Relaxed structures: Sc2PAs

One point defect at a time was put into Sc2PAs: P vacancy; Sc vacancy. The perfect cell has 32 atoms. Its lattice was held, and the atoms relaxed.

A neutral P vacancy in Sc2PAs (P63/mmc), 32-atom cell, relaxed in r2SCAN (VASP):
{"group": "P-3m1", "cell": {"a": 7.617, "c": 12.735}, "sites": [["As", "2d", "1/3", "2/3", 0.7501], ["As", "6i", 0.1651, 0.3303, 0.2481], ["P", "1b", 0, 0, 0.5], ["P", "3e", 0, 0.5, 0], ["P", "3f", 0, 0.5, 0.5], ["Sc", "2d", "1/3", "2/3", 0.1178], ["Sc", "2d", "1/3", "2/3", 0.3804], ["Sc", "6i", 0.1663, 0.3325, 0.6172], ["Sc", "6i", 0.17, 0.3399, 0.8791]]}

A neutral P vacancy in Sc2PAs (P63/mmc), 32-atom cell, relaxed in PBEsol (VASP):
{"group": "P-3m1", "cell": {"a": 7.514, "c": 12.616}, "sites": [["As", "2d", "1/3", "2/3", 0.7503], ["As", "6i", 0.1652, 0.3304, 0.2483], ["P", "1b", 0, 0, 0.5], ["P", "3e", 0, 0.5, 0], ["P", "3f", 0, 0.5, 0.5], ["Sc", "2d", "1/3", "2/3", 0.1171], ["Sc", "2d", "1/3", "2/3", 0.381], ["Sc", "6i", 0.1664, 0.3329, 0.6168], ["Sc", "6i", 0.1695, 0.3389, 0.8801]]}

A neutral Sc vacancy in Sc2PAs (P63/mmc), 32-atom cell, relaxed in r2SCAN (VASP):
{"group": "P3m1", "cell": {"a": 7.617, "c": 12.735}, "sites": [["As", "1a", 0, 0, 0.25], ["As", "1c", "2/3", "1/3", 0.75], ["As", "3d", 0.0017, 0.5009, 0.2498], ["As", "3d", 0.1712, 0.3425, 0.7501], ["P", "1b", "1/3", "2/3", 0.0015], ["P", "1b", "1/3", "2/3", 0.4997], ["P", "3d", 0.3317, 0.1659, 0.0001], ["P", "3d", 0.3368, 0.1684, 0.4986], ["Sc", "1a", 0, 0, 0.8766], ["Sc", "1c", "2/3", "1/3", 0.1186], ["Sc", "1c", "2/3", "1/3", 0.3824], ["Sc", "3d", 0.0004, 0.5002, 0.8823], ["Sc", "3d", 0.1639, 0.3278, 0.3861], ["Sc", "3d", 0.167, 0.3339, 0.119], ["Sc", "3d", 0.5019, 0.0037, 0.615]]}

A neutral Sc vacancy in Sc2PAs (P63/mmc), 32-atom cell, relaxed in PBEsol (VASP):
{"group": "P3m1", "cell": {"a": 7.514, "c": 12.616}, "sites": [["As", "1a", 0, 0, 0.25], ["As", "1c", "2/3", "1/3", 0.7495], ["As", "3d", 0.0017, 0.5008, 0.2505], ["As", "3d", 0.1692, 0.3383, 0.7488], ["P", "1b", "1/3", "2/3", 0.0009], ["P", "1b", "1/3", "2/3", 0.4997], ["P", "3d", 0.3324, 0.1662, 0.0001], ["P", "3d", 0.3333, 0.1666, 0.5], ["Sc", "1a", 0, 0, 0.8792], ["Sc", "1c", "2/3", "1/3", 0.1182], ["Sc", "1c", "2/3", "1/3", 0.3837], ["Sc", "3d", 0.0001, 0.5001, 0.8823], ["Sc", "3d", 0.1642, 0.3283, 0.386], ["Sc", "3d", 0.1671, 0.3341, 0.1181], ["Sc", "3d", 0.5017, 0.0033, 0.6145]]}
